TiFe2Co (Amm2)

The starting structure is that of TiCoNi2 (Amm2), with Ni replaced by Fe.

Method
VASP relaxed the atoms and the lattice in PBE, with PBE PAW potentials (Ti_pv, Fe_pv, Co), a 520 eV cutoff, Gaussian smearing of 0.1 eV and 3×6×6 k-points along the computed cell's own vectors. The spins are collinear and spin–orbit coupling is left out, so no moment has an orbital part. An atom's moment is the part within a sphere round it, so the atoms' moments needn't add up to the cell's. In a test, such moments on V to Ni lay typically 0.2 to 0.4 μB from measured ordered moments. In a test, a search of spin orders like the one below ended with antiparallel spins for three in four known antiferromagnets, and with parallel ones for seven in eight ferromagnets.

Computing times, on virtual CPUs of a shared Intel Xeon server
Method | k-points | Work | Runs | Total CPU time
PBE (VASP) | 3×6×6 | 1 cell of 16 atoms, relaxed | 7 | 4.5 h
A total includes any relaxation, mostly from another method's geometry, and further runs for band edges, spin states, other properties or references, whose cells and meshes can differ.

A machine-learned potential finds that the relaxed structure, once disturbed, distorts and gains about 61 meV per atom or more. The PBE formation energy is against the pure elements, each relaxed by the same method, and has no fitted corrections. In a test on known compounds, such values lay typically 0.05 eV per atom from measured enthalpies, and over 0.18 in one case of ten. It doesn't show whether the crystal is stable against other compounds.

Structure
The crystal is orthorhombic, Amm2 (No. 38), with a = 8.475 Å, b = 4.988 Å, c = 9.278 Å. These and the sites are of the conventional cell, and the computed one has 16 atoms.

Element | Site | Position | Spin moment in PBE (μB)
Ti | 2b | 1/2, 0, 0.3570 | −0.53
Ti | 2a | 0, 0, 0.6432 | −0.60
Ti | 4c | 0.2600, 0, 0.0022 | −0.56
Fe | 4d | 0, 0.2405, 0.3931 | 2.30
Fe | 8f | 0.2508, 0.2498, 0.2516 | 2.23
Fe | 4c | 0.2513, 0, 0.5017 | 1.86
Co | 2b | 1/2, 0, 0.8412 | 0.89
Co | 4e | 1/2, 0.2573, 0.1055 | 1.15
Co | 2a | 0, 0, 0.1470 | 1.12

Results
Property | Method and value
Net spin moment of the 16-atom cell | PBE gives 18.88 μB
Formation energy | PBE gives −0.142 eV/atom
Volume | PBE gives 12.26 Å³ per atom

In PBE the state given has antiparallel spins that don't cancel, and no gap or one of under 0.1 eV. Its spins started with sizes of 3 μB on Fe and 2.5 μB on Co. The crystal was first relaxed from a start with parallel spins, and two other patterns of signs were then tried at that geometry. The first state is the one given. The nearest other had antiparallel spins that don't cancel, with a net moment of 0.16 μB for this cell, and lay 106 meV per atom of Co or Fe above it. An order that wasn't tried may lie lower. The relaxation kept the symmetry of the atoms and their starting spins. Any distortions of under 0.02 Å were then averaged out.